Crystal record: YAl2SiGe (P3m1)

This crystal was built from YAl2Ge2 (P-3m1) by making a 1 + 1 superlattice of Ge and Si (0001) planes.

Method
Structure relaxed by PBEsol in the program VASP. Relaxed separately: the machine-learned potential PET-OMat-S and PBE (GPAW).

Computing times, on virtual CPUs of a shared server
Method | k-points | One run
PBEsol (VASP) | 11×11×6 | not given
PBE (GPAW) | 11×11×6 | 2.6 min on 2 CPUs
SCAN (GPAW) | 11×11×6 | 3.4 min on 6 CPUs
PET-OMat-S | n/a | under 1 s on 1 CPU
One run is the wall time to compute the 5-atom cell from scratch, at fixed geometry with those k-points, plus any analysis of its bands, orbitals and charges, which differs between methods.

The density of states is a broadened average over interpolated bands, and can be 20% or more from the value at the Fermi level itself. The k-mesh alone can make changes of about 3% in the density of states, so its trend here is hardly resolved.

Structure
Trigonal, P3m1 (No. 156), with a = 4.202 Å, c = 6.528 Å
Al 1c (2/3, 1/3, 0.359), 1b (1/3, 2/3, 0.649)
Si 1c (2/3, 1/3, 0.742)
Ge 1b (1/3, 2/3, 0.255)
Y 1a (0, 0, 0.995)

Properties
Property | PBEsol | PET-OMat-S | PBE
Formation energy (eV/atom) | −0.434 | −0.399 | −0.406
Volume per atom (Å³) | 19.96 | 20.60 | 20.62
Bulk modulus (GPa) | n/a | 71 | n/a
Density of states within 0.4 eV of E_F (states/eV per atom) | 0.30 | n/a | 0.30

It has no band gap in PBEsol.

Stability
At 0 K, PET-OMat-S finds no imaginary vibration in a supercell of 40 atoms.